Crystal record: Ca2IrSnO6 (P4/mmm)

This crystal was derived from Sr2RuSnO6 (P4/mmm; itself made from SrRuO3 by substitution) by replacing Ru by Ti, then replacing Sr by Ca, then replacing Ti by Ir.

The geometry is from r2SCAN (VASP, 520 eV cutoff) under symmetry constraints. Values from PBEsol (VASP) and the machine-learned potential SevenNet-0 follow a separate relaxation.

Computing times, on virtual CPUs of a shared AMD EPYC server
Method | k-points | One run
r2SCAN (VASP) | 6×6×8 | 5.1 min on 4 CPUs
PBEsol (VASP) | 6×6×8 | 4.6 min on 2 CPUs
SevenNet-0 | n/a | under 1 s on 1 CPU
One run is the wall time to compute the 10-atom cell from scratch, at fixed geometry with those k-points, plus any analysis of its bands, orbitals and charges, which differs between methods.

A machine-learned potential finds that this structure, once disturbed, distorts and gains at least 197 meV per atom. r2SCAN tends to overstate a metal's moments. r2SCAN often misses the gap of magnetic compounds like this one. The density of states is a broadened average over interpolated bands, and can be 20% or more from the value at the Fermi level itself. The spins were started parallel, and another order may lie lower.

Formation energy (eV/atom): r2SCAN gives −1.985, PBEsol gives −1.837, SevenNet-0 gives −1.766
Spin moment per atom (μB): r2SCAN gives 0.09, PBEsol gives 0.04
Volume per atom (Å³): r2SCAN gives 12.57, PBEsol gives 12.45, SevenNet-0 gives 12.96
Bulk modulus (GPa): SevenNet-0 gives 156
Density of states at E_F (states/eV per atom): r2SCAN gives 0.24, PBEsol gives 0.34

It has no band gap in r2SCAN, and the states at the Fermi level are mainly Ir d and O p.

At 0 K, SevenNet-0 finds it unstable, with imaginary vibration at the zone centre (down to 247i cm⁻¹).

Tetragonal, P4/mmm (No. 123), with a = 5.665 Å, c = 3.917 Å
O 1b (0, 0, 1/2), 4j (0.251, 0.251, 0), 1d (1/2, 1/2, 1/2)
Ca 2e (0, 1/2, 1/2)
Ir 1c (1/2, 1/2, 0)
Sn 1a (0, 0, 0)